Relaxed structures: TaNb6WC4

Hydrostatic pressure was applied to TaNb6WC4. The atoms and the lattice relaxed at each pressure.

TaNb6WC4 (P3m1), at 2 GPa, relaxed in r2SCAN:
{"group": "P3m1", "cell": {"a": 3.113, "c": 19.649}, "sites": [["C", "1b", "1/3", "2/3", 0.0011], ["C", "1b", "1/3", "2/3", 0.255], ["C", "1b", "1/3", "2/3", 0.4948], ["C", "1b", "1/3", "2/3", 0.7478], ["Nb", "1a", 0, 0, 0.191], ["Nb", "1a", 0, 0, 0.6842], ["Nb", "1a", 0, 0, 0.9376], ["Nb", "1c", "2/3", "1/3", 0.0647], ["Nb", "1c", "2/3", "1/3", 0.5582], ["Nb", "1c", "2/3", "1/3", 0.8112], ["Ta", "1c", "2/3", "1/3", 0.3177], ["W", "1a", 0, 0, 0.4366]]}

TaNb6WC4 (P3m1), at 2 GPa, relaxed in PBEsol:
{"group": "P3m1", "cell": {"a": 3.092, "c": 19.535}, "sites": [["C", "1b", "1/3", "2/3", 0.001], ["C", "1b", "1/3", "2/3", 0.2544], ["C", "1b", "1/3", "2/3", 0.4953], ["C", "1b", "1/3", "2/3", 0.7479], ["Nb", "1a", 0, 0, 0.1908], ["Nb", "1a", 0, 0, 0.6846], ["Nb", "1a", 0, 0, 0.9377], ["Nb", "1c", "2/3", "1/3", 0.0644], ["Nb", "1c", "2/3", "1/3", 0.5584], ["Nb", "1c", "2/3", "1/3", 0.8112], ["Ta", "1c", "2/3", "1/3", 0.3174], ["W", "1a", 0, 0, 0.4368]]}

TaNb6WC4 (P3m1), at 2 GPa, relaxed in HSE06:
{"group": "P3m1", "cell": {"a": 3.099, "c": 19.569}, "sites": [["C", "1b", "1/3", "2/3", 0.001], ["C", "1b", "1/3", "2/3", 0.2546], ["C", "1b", "1/3", "2/3", 0.4953], ["C", "1b", "1/3", "2/3", 0.7478], ["Nb", "1a", 0, 0, 0.1911], ["Nb", "1a", 0, 0, 0.6845], ["Nb", "1a", 0, 0, 0.9378], ["Nb", "1c", "2/3", "1/3", 0.0643], ["Nb", "1c", "2/3", "1/3", 0.558], ["Nb", "1c", "2/3", "1/3", 0.8108], ["Ta", "1c", "2/3", "1/3", 0.3175], ["W", "1a", 0, 0, 0.4373]]}

TaNb6WC4 (P3m1), at 4 GPa, relaxed in r2SCAN:
{"group": "P3m1", "cell": {"a": 3.105, "c": 19.6}, "sites": [["C", "1b", "1/3", "2/3", 0.0011], ["C", "1b", "1/3", "2/3", 0.2549], ["C", "1b", "1/3", "2/3", 0.4949], ["C", "1b", "1/3", "2/3", 0.7478], ["Nb", "1a", 0, 0, 0.1908], ["Nb", "1a", 0, 0, 0.6841], ["Nb", "1a", 0, 0, 0.9375], ["Nb", "1c", "2/3", "1/3", 0.0648], ["Nb", "1c", "2/3", "1/3", 0.5584], ["Nb", "1c", "2/3", "1/3", 0.8113], ["Ta", "1c", "2/3", "1/3", 0.3178], ["W", "1a", 0, 0, 0.4365]]}

TaNb6WC4 (P3m1), at 4 GPa, relaxed in PBEsol:
{"group": "P3m1", "cell": {"a": 3.085, "c": 19.486}, "sites": [["C", "1b", "1/3", "2/3", 0.001], ["C", "1b", "1/3", "2/3", 0.2543], ["C", "1b", "1/3", "2/3", 0.4954], ["C", "1b", "1/3", "2/3", 0.748], ["Nb", "1a", 0, 0, 0.1906], ["Nb", "1a", 0, 0, 0.6845], ["Nb", "1a", 0, 0, 0.9375], ["Nb", "1c", "2/3", "1/3", 0.0645], ["Nb", "1c", "2/3", "1/3", 0.5587], ["Nb", "1c", "2/3", "1/3", 0.8113], ["Ta", "1c", "2/3", "1/3", 0.3174], ["W", "1a", 0, 0, 0.4367]]}

TaNb6WC4 (P3m1), at 4 GPa, relaxed in HSE06:
{"group": "P3m1", "cell": {"a": 3.092, "c": 19.521}, "sites": [["C", "1b", "1/3", "2/3", 0.001], ["C", "1b", "1/3", "2/3", 0.2545], ["C", "1b", "1/3", "2/3", 0.4954], ["C", "1b", "1/3", "2/3", 0.7478], ["Nb", "1a", 0, 0, 0.1909], ["Nb", "1a", 0, 0, 0.6845], ["Nb", "1a", 0, 0, 0.9377], ["Nb", "1c", "2/3", "1/3", 0.0643], ["Nb", "1c", "2/3", "1/3", 0.5582], ["Nb", "1c", "2/3", "1/3", 0.811], ["Ta", "1c", "2/3", "1/3", 0.3175], ["W", "1a", 0, 0, 0.4372]]}

TaNb6WC4 (P3m1), at 8 GPa, relaxed in r2SCAN:
{"group": "P3m1", "cell": {"a": 3.09, "c": 19.506}, "sites": [["C", "1b", "1/3", "2/3", 0.0011], ["C", "1b", "1/3", "2/3", 0.2548], ["C", "1b", "1/3", "2/3", 0.4951], ["C", "1b", "1/3", "2/3", 0.7479], ["Nb", "1a", 0, 0, 0.1905], ["Nb", "1a", 0, 0, 0.684], ["Nb", "1a", 0, 0, 0.9372], ["Nb", "1c", "2/3", "1/3", 0.0649], ["Nb", "1c", "2/3", "1/3", 0.5588], ["Nb", "1c", "2/3", "1/3", 0.8116], ["Ta", "1c", "2/3", "1/3", 0.3178], ["W", "1a", 0, 0, 0.4363]]}

TaNb6WC4 (P3m1), at 8 GPa, relaxed in PBEsol:
{"group": "P3m1", "cell": {"a": 3.069, "c": 19.391}, "sites": [["C", "1b", "1/3", "2/3", 0.0009], ["C", "1b", "1/3", "2/3", 0.2542], ["C", "1b", "1/3", "2/3", 0.4956], ["C", "1b", "1/3", "2/3", 0.748], ["Nb", "1a", 0, 0, 0.1902], ["Nb", "1a", 0, 0, 0.6843], ["Nb", "1a", 0, 0, 0.9372], ["Nb", "1c", "2/3", "1/3", 0.0647], ["Nb", "1c", "2/3", "1/3", 0.5591], ["Nb", "1c", "2/3", "1/3", 0.8116], ["Ta", "1c", "2/3", "1/3", 0.3175], ["W", "1a", 0, 0, 0.4366]]}

TaNb6WC4 (P3m1), at 8 GPa, relaxed in HSE06:
{"group": "P3m1", "cell": {"a": 3.077, "c": 19.429}, "sites": [["C", "1b", "1/3", "2/3", 0.001], ["C", "1b", "1/3", "2/3", 0.2544], ["C", "1b", "1/3", "2/3", 0.4955], ["C", "1b", "1/3", "2/3", 0.7479], ["Nb", "1a", 0, 0, 0.1906], ["Nb", "1a", 0, 0, 0.6843], ["Nb", "1a", 0, 0, 0.9374], ["Nb", "1c", "2/3", "1/3", 0.0645], ["Nb", "1c", "2/3", "1/3", 0.5586], ["Nb", "1c", "2/3", "1/3", 0.8113], ["Ta", "1c", "2/3", "1/3", 0.3176], ["W", "1a", 0, 0, 0.437]]}
